Relaxed structures: Ti3CN2

Films of Ti3CN2 with (001) faces were cut to different thicknesses. Each has the bulk's composition, and bare surfaces. Indices refer to the conventional cell of the ordered crystal (Immm). On the cubic axes of the simpler crystal in which C and N aren't told apart, (001) is of the type {110}. The in-plane lattice was held at the bulk's, and all atoms relaxed.

The (001) surface of Ti3CN2 (Immm), 4.5 Å film, relaxed in PBE (Quantum ESPRESSO):
6
Lattice="4.2672 0 0 0 3.0214 0 0 0 16.0165" pbc="T T F"
N 0 1.511 6.523
Ti 2.134 1.511 6.627
Ti 0 0 8.008
C 2.134 0 8.008
Ti 2.134 1.511 9.39
N 0 1.511 9.494

The (001) surface of Ti3CN2 (Immm), 9.1 Å film, relaxed in PBE (Quantum ESPRESSO):
12
Lattice="4.2672 0 0 0 3.0214 0 0 0 20.5604" pbc="T T F"
N 0 1.511 6.547
Ti 2.134 1.511 6.632
Ti 0 0 7.934
C 2.134 0 7.975
N 0 1.511 9.528
Ti 2.134 1.511 9.52
Ti 0 0 11.04
N 2.134 0 11.032
C 0 1.511 12.585
Ti 2.134 1.511 12.627
Ti 0 0 13.929
N 2.134 0 14.013

The (001) surface of Ti3CN2 (Immm), 13.6 Å film, relaxed in PBE (Quantum ESPRESSO):
18
Lattice="4.2672 0 0 0 3.0214 0 0 0 25.1043" pbc="T T F"
N 0 1.511 6.557
Ti 2.134 1.511 6.64
Ti 0 0 7.93
C 2.134 0 7.979
N 0 1.511 9.533
Ti 2.134 1.511 9.516
N 2.134 0 11.05
Ti 0 0 11.053
C 0 1.511 12.552
Ti 2.134 1.511 12.552
Ti 0 0 14.052
N 2.134 0 14.055
N 0 1.511 15.572
Ti 2.134 1.511 15.588
C 2.134 0 17.125
Ti 0 0 17.174
N 0 1.511 18.548
Ti 2.134 1.511 18.465

The (001) surface of Ti3CN2 (Immm), 18.2 Å film, relaxed in PBE (Quantum ESPRESSO):
24
Lattice="4.2672 0 0 0 3.0214 0 0 0 29.6483" pbc="T T F"
N 0 1.511 6.555
Ti 2.134 1.511 6.639
Ti 0 0 7.928
C 2.134 0 7.978
N 0 1.511 9.532
Ti 2.134 1.511 9.514
N 2.134 0 11.05
Ti 0 0 11.057
Ti 2.134 1.511 12.548
C 0 1.511 12.551
Ti 0 0 14.046
N 2.134 0 14.058
N 0 1.511 15.591
Ti 2.134 1.511 15.602
Ti 0 0 17.1
C 2.134 0 17.097
N 0 1.511 18.598
Ti 2.134 1.511 18.592
Ti 0 0 20.134
N 2.134 0 20.116
C 0 1.511 21.67
Ti 2.134 1.511 21.72
Ti 0 0 23.009
N 2.134 0 23.094
